Crystal record: CoNbO4 (C2/m)

The starting structure is Materials Project mp-31518.

VASP relaxed the atoms and the lattice in PBE+U, with PBE PAW potentials (O, Co, Nb_pv), a 520 eV cutoff, Gaussian smearing of 0.05 eV, U = 3.32 eV on Co d and 6×6×4 k-points along the computed cell's own vectors. r2SCAN was run once at that geometry, with no U, from the same starting spins. The spins are collinear and spin–orbit coupling is left out, so no moment has an orbital part. An atom's moment is the part within a sphere round it, so the atoms' moments needn't add up to the cell's.

Computing times, on virtual CPUs of a shared Intel Xeon server
Method | k-points | Work | Runs | Total CPU time
PBE+U (VASP) | 6×6×4 | 1 cell of 12 atoms, relaxed | 24 | 18 h
r2SCAN (VASP) | 6×6×4 | 1 cell of 12 atoms, fixed geometry | 1 | 35 min
A total includes any relaxation, mostly from another method's geometry, and further runs for band edges, spin states, other properties or references, whose cells and meshes can differ.

The PBE+U formation energy is against the pure elements, each relaxed by the same method but with no U on Co. It includes the fitted corrections of Wang et al. (2021) that the Materials Project uses: −0.687 eV for each O and −1.638 eV for each Co. In a test on known compounds, such values lay typically 0.05 eV per atom from measured enthalpies, and over 0.18 in one case of ten. It doesn't show whether the crystal is stable against other compounds.

The crystal is monoclinic (C2/m). Its 12-atom cell in fractional coordinates:
a, b, c = 6.414, 6.414, 6.542 Å; α, β, γ = 107.06°, 107.06°, 34.85°
O 0.9428 0.9428 0.1372
O 0.0572 0.0572 0.8628
O 0.7369 0.7369 0.8625
O 0.1428 0.1428 0.5281
O 0.6434 0.6434 0.1993
O 0.8572 0.8572 0.4719
O 0.2631 0.2631 0.1375
O 0.3566 0.3566 0.8007
Co 0.7955 0.7955 0.1715
Co 0.2045 0.2045 0.8285
Nb 0.1049 0.1049 0.2377
Nb 0.8951 0.8951 0.7623

Spin moments in μB, in the same order of atoms:
PBE+U: 0.00 0.00 0.00 0.00 0.00 0.00 0.00 0.00 0.00 0.00 0.00 0.00
r2SCAN: 0.00 0.00 0.00 0.00 0.00 0.00 0.00 0.00 0.00 0.00 0.00 0.00

Property | Method and value
Net spin moment of the 12-atom cell | PBE+U gives 0.00 μB, r2SCAN gives 0.01 μB
Formation energy | PBE+U gives −2.279 eV/atom
Volume | PBE+U gives 12.20 Å³ per atom

In PBE+U the state given has no atom with a moment of 0.1 μB or more, and a gap at the computed k-points. Its spins started with sizes of 0.6 μB on Co and 0.6 μB on Nb. The crystal was first relaxed from a start with parallel spins, and two other patterns of signs were then tried at that geometry. Both ended with much the same moments as the first. An order that wasn't tried may lie lower. The same was done from high starting moments on Co, which ended 4 meV per atom higher, with up to 3.0 μB on Co. The relaxation kept the symmetry of the atoms and their starting spins. Any distortions of under 0.02 Å were then averaged out.